Relaxed structures: In3Al3P5Bi

In In3Al3P5Bi, a fraction x of the Al atoms was replaced by Ga. Every composition used one cell of 12 atoms with 3 of these sites, and the atoms and the lattice relaxed.

In3Al3P5Bi (Cm), relaxed in r2SCAN:
{"group": "Cm", "cell": {"a": 15.252, "b": 4.106, "c": 9.835, "beta": 105.47}, "sites": [["Al", "2a", 0.2076, 0.5, 0.931], ["Al", "2a", 0.2811, 0.5, 0.5589], ["Al", "2a", 0.3909, 0, 0.3072], ["Bi", "2a", 0.3146, 0, 0.0268], ["In", "2a", 0.0612, 0, 0.605], ["In", "2a", 0.1118, 0, 0.2214], ["In", "2a", 0.4462, 0, 0.8756], ["P", "2a", 0.0983, 0.5, 0.0619], ["P", "2a", 0.1624, 0.5, 0.6801], ["P", "2a", 0.2677, 0, 0.4196], ["P", "2a", 0.4288, 0.5, 0.7185], ["P", "2a", 0.4795, 0.5, 0.344]]}

In3Al3P5Bi (Cm), relaxed in HSEsol:
{"group": "Cm", "cell": {"a": 15.122, "b": 4.074, "c": 9.754, "beta": 105.48}, "sites": [["Al", "2a", 0.2076, 0.5, 0.9312], ["Al", "2a", 0.281, 0.5, 0.5587], ["Al", "2a", 0.391, 0, 0.3069], ["Bi", "2a", 0.3148, 0, 0.0266], ["In", "2a", 0.0611, 0, 0.605], ["In", "2a", 0.1118, 0, 0.2214], ["In", "2a", 0.4463, 0, 0.8757], ["P", "2a", 0.098, 0.5, 0.0627], ["P", "2a", 0.1618, 0.5, 0.6797], ["P", "2a", 0.2671, 0, 0.4188], ["P", "2a", 0.4292, 0.5, 0.7192], ["P", "2a", 0.4801, 0.5, 0.3441]]}

In3Al2GaP5Bi (Cm), relaxed in PBEsol:
{"group": "Cm", "cell": {"a": 15.197, "b": 4.091, "c": 9.797, "beta": 105.56}, "sites": [["Al", "2a", 0.2068, 0.5, 0.931], ["Al", "2a", 0.2816, 0.5, 0.5588], ["Bi", "2a", 0.315, 0, 0.0264], ["Ga", "2a", 0.3899, 0, 0.307], ["In", "2a", 0.0616, 0, 0.6043], ["In", "2a", 0.1113, 0, 0.2221], ["In", "2a", 0.4469, 0, 0.8753], ["P", "2a", 0.0982, 0.5, 0.0633], ["P", "2a", 0.1626, 0.5, 0.6797], ["P", "2a", 0.267, 0, 0.4195], ["P", "2a", 0.4297, 0.5, 0.7185], ["P", "2a", 0.4794, 0.5, 0.3442]]}

In3Al2GaP5Bi (Cm), relaxed in HSE06:
{"group": "Cm", "cell": {"a": 15.248, "b": 4.102, "c": 9.823, "beta": 105.46}, "sites": [["Al", "2a", 0.2076, 0.5, 0.9318], ["Al", "2a", 0.2813, 0.5, 0.5591], ["Bi", "2a", 0.3147, 0, 0.0254], ["Ga", "2a", 0.3898, 0, 0.3055], ["In", "2a", 0.0613, 0, 0.605], ["In", "2a", 0.1116, 0, 0.2217], ["In", "2a", 0.4469, 0, 0.8754], ["P", "2a", 0.0983, 0.5, 0.0626], ["P", "2a", 0.1624, 0.5, 0.6804], ["P", "2a", 0.2671, 0, 0.4195], ["P", "2a", 0.4291, 0.5, 0.7187], ["P", "2a", 0.48, 0.5, 0.3447]]}

In3Al2GaP5Bi (Cm), relaxed in HSEsol:
{"group": "Cm", "cell": {"a": 15.127, "b": 4.071, "c": 9.749, "beta": 105.52}, "sites": [["Al", "2a", 0.2074, 0.5, 0.9318], ["Al", "2a", 0.2814, 0.5, 0.5586], ["Bi", "2a", 0.3151, 0, 0.0258], ["Ga", "2a", 0.3899, 0, 0.3054], ["In", "2a", 0.0613, 0, 0.6049], ["In", "2a", 0.1113, 0, 0.222], ["In", "2a", 0.447, 0, 0.8757], ["P", "2a", 0.0981, 0.5, 0.0634], ["P", "2a", 0.1622, 0.5, 0.6799], ["P", "2a", 0.267, 0, 0.4186], ["P", "2a", 0.4295, 0.5, 0.7191], ["P", "2a", 0.4798, 0.5, 0.3446]]}

In3AlGa2P5Bi (Cm), relaxed in PBEsol:
{"group": "Cm", "cell": {"a": 15.208, "b": 4.088, "c": 9.783, "beta": 105.55}, "sites": [["Al", "2a", 0.2809, 0.5, 0.5595], ["Bi", "2a", 0.3155, 0, 0.026], ["Ga", "2a", 0.208, 0.5, 0.9325], ["Ga", "2a", 0.3896, 0, 0.3078], ["In", "2a", 0.0619, 0, 0.6044], ["In", "2a", 0.1112, 0, 0.2213], ["In", "2a", 0.4474, 0, 0.8742], ["P", "2a", 0.0982, 0.5, 0.0621], ["P", "2a", 0.1624, 0.5, 0.6813], ["P", "2a", 0.2663, 0, 0.4198], ["P", "2a", 0.4295, 0.5, 0.7175], ["P", "2a", 0.4792, 0.5, 0.3436]]}

In3AlGa2P5Bi (Cm), relaxed in HSE06:
{"group": "Cm", "cell": {"a": 15.259, "b": 4.101, "c": 9.819, "beta": 105.46}, "sites": [["Al", "2a", 0.2809, 0.5, 0.5596], ["Bi", "2a", 0.3154, 0, 0.0251], ["Ga", "2a", 0.2086, 0.5, 0.9329], ["Ga", "2a", 0.3894, 0, 0.3061], ["In", "2a", 0.0615, 0, 0.605], ["In", "2a", 0.1114, 0, 0.2213], ["In", "2a", 0.4474, 0, 0.8746], ["P", "2a", 0.0981, 0.5, 0.0621], ["P", "2a", 0.1621, 0.5, 0.681], ["P", "2a", 0.2666, 0, 0.4198], ["P", "2a", 0.4289, 0.5, 0.7181], ["P", "2a", 0.4797, 0.5, 0.3444]]}

In3Ga3P5Bi (Cm), relaxed in PBEsol:
{"group": "Cm", "cell": {"a": 15.204, "b": 4.083, "c": 9.785, "beta": 105.52}, "sites": [["Bi", "2a", 0.3154, 0, 0.0262], ["Ga", "2a", 0.2081, 0.5, 0.9318], ["Ga", "2a", 0.281, 0.5, 0.5605], ["Ga", "2a", 0.3897, 0, 0.3079], ["In", "2a", 0.0614, 0, 0.6037], ["In", "2a", 0.1116, 0, 0.2214], ["In", "2a", 0.4473, 0, 0.8747], ["P", "2a", 0.0984, 0.5, 0.0619], ["P", "2a", 0.1619, 0.5, 0.6809], ["P", "2a", 0.2666, 0, 0.4199], ["P", "2a", 0.4294, 0.5, 0.718], ["P", "2a", 0.4793, 0.5, 0.3431]]}

In3Ga3P5Bi (Cm), relaxed in HSE06:
{"group": "Cm", "cell": {"a": 15.264, "b": 4.1, "c": 9.824, "beta": 105.44}, "sites": [["Bi", "2a", 0.3152, 0, 0.025], ["Ga", "2a", 0.2086, 0.5, 0.9326], ["Ga", "2a", 0.281, 0.5, 0.5604], ["Ga", "2a", 0.3896, 0, 0.3059], ["In", "2a", 0.0611, 0, 0.6045], ["In", "2a", 0.1116, 0, 0.2213], ["In", "2a", 0.4475, 0, 0.8751], ["P", "2a", 0.0982, 0.5, 0.0621], ["P", "2a", 0.1615, 0.5, 0.681], ["P", "2a", 0.2668, 0, 0.419], ["P", "2a", 0.4292, 0.5, 0.7189], ["P", "2a", 0.4797, 0.5, 0.3441]]}

In3Ga3P5Bi (Cm), relaxed in HSEsol:
{"group": "Cm", "cell": {"a": 15.129, "b": 4.063, "c": 9.735, "beta": 105.47}, "sites": [["Bi", "2a", 0.3153, 0, 0.0253], ["Ga", "2a", 0.2086, 0.5, 0.9326], ["Ga", "2a", 0.2809, 0.5, 0.5602], ["Ga", "2a", 0.3896, 0, 0.3061], ["In", "2a", 0.0612, 0, 0.6045], ["In", "2a", 0.1115, 0, 0.2215], ["In", "2a", 0.4474, 0, 0.8752], ["P", "2a", 0.0983, 0.5, 0.0622], ["P", "2a", 0.1617, 0.5, 0.681], ["P", "2a", 0.2667, 0, 0.419], ["P", "2a", 0.4292, 0.5, 0.7187], ["P", "2a", 0.4796, 0.5, 0.3438]]}
